Relaxed structures: Ga4As3Bi

In Ga4As3Bi, one Bi atom in 4 was replaced by Sn or Sb. All runs used one cell of 32 atoms, in which the atoms and the lattice relaxed.

Ga4As3Bi (P-43m), relaxed in MS0 (VASP):
{"group": "P-43m", "cell": {"a": 5.832}, "sites": [["As", "3c", 0, 0.5, 0.5], ["Bi", "1a", 0, 0, 0], ["Ga", "4e", 0.2596, 0.2596, 0.2596]]}

Sn substituting for Bi in Ga4As3Bi (P-43m), 1 in 4, relaxed in r2SCAN (our DFT code):
{"group": "I-43m", "cell": {"a": 11.653}, "sites": [["As", "24g", 0.0004, 0.2495, 0.2495], ["Bi", "6b", 0, 0, 0.5], ["Ga", "8c", 0.1265, 0.1265, 0.1265], ["Ga", "24g", 0.1312, 0.1312, 0.6313], ["Sn", "2a", 0, 0, 0]]}

Sn substituting for Bi in Ga4As3Bi (P-43m), 1 in 4, relaxed in PBEsol (our DFT code):
{"group": "I-43m", "cell": {"a": 11.634}, "sites": [["As", "24g", 0.0005, 0.2494, 0.2494], ["Bi", "6b", 0, 0, 0.5], ["Ga", "8c", 0.1267, 0.1267, 0.1267], ["Ga", "24g", 0.1313, 0.1313, 0.6315], ["Sn", "2a", 0, 0, 0]]}

Sn substituting for Bi in Ga4As3Bi (P-43m), 1 in 4, relaxed in r2SCAN+SOC (our DFT code):
{"group": "I-43m", "cell": {"a": 11.653}, "sites": [["As", "24g", 0.0005, 0.2495, 0.2495], ["Bi", "6b", 0, 0, 0.5], ["Ga", "8c", 0.1264, 0.1264, 0.1264], ["Ga", "24g", 0.1313, 0.1313, 0.6314], ["Sn", "2a", 0, 0, 0]]}

Sn substituting for Bi in Ga4As3Bi (P-43m), 1 in 4, relaxed in MS0 (VASP):
{"group": "I-43m", "cell": {"a": 11.645}, "sites": [["As", "24g", 0.0004, 0.2494, 0.2494], ["Bi", "6b", 0, 0, 0.5], ["Ga", "8c", 0.1254, 0.1254, 0.1254], ["Ga", "24g", 0.13, 0.13, 0.63], ["Sn", "2a", 0, 0, 0]]}

Sb substituting for Bi in Ga4As3Bi (P-43m), 1 in 4, relaxed in r2SCAN (our DFT code):
{"group": "I-43m", "cell": {"a": 11.65}, "sites": [["As", "24g", 0, 0.2493, 0.2493], ["Bi", "6b", 0, 0, 0.5], ["Ga", "8c", 0.1282, 0.1282, 0.1282], ["Ga", "24g", 0.1308, 0.3689, 0.3689], ["Sb", "2a", 0, 0, 0]]}

Sb substituting for Bi in Ga4As3Bi (P-43m), 1 in 4, relaxed in PBEsol (our DFT code):
{"group": "I-43m", "cell": {"a": 11.633}, "sites": [["As", "24g", 0, 0.2493, 0.2493], ["Bi", "6b", 0, 0, 0.5], ["Ga", "8c", 0.1283, 0.1283, 0.1283], ["Ga", "24g", 0.131, 0.3687, 0.3687], ["Sb", "2a", 0, 0, 0]]}

Sb substituting for Bi in Ga4As3Bi (P-43m), 1 in 4, relaxed in r2SCAN+SOC (our DFT code):
{"group": "I-43m", "cell": {"a": 11.655}, "sites": [["As", "24g", 0.0001, 0.2493, 0.2493], ["Bi", "6b", 0, 0, 0.5], ["Ga", "8c", 0.1283, 0.1283, 0.1283], ["Ga", "24g", 0.1309, 0.3688, 0.3688], ["Sb", "2a", 0, 0, 0]]}
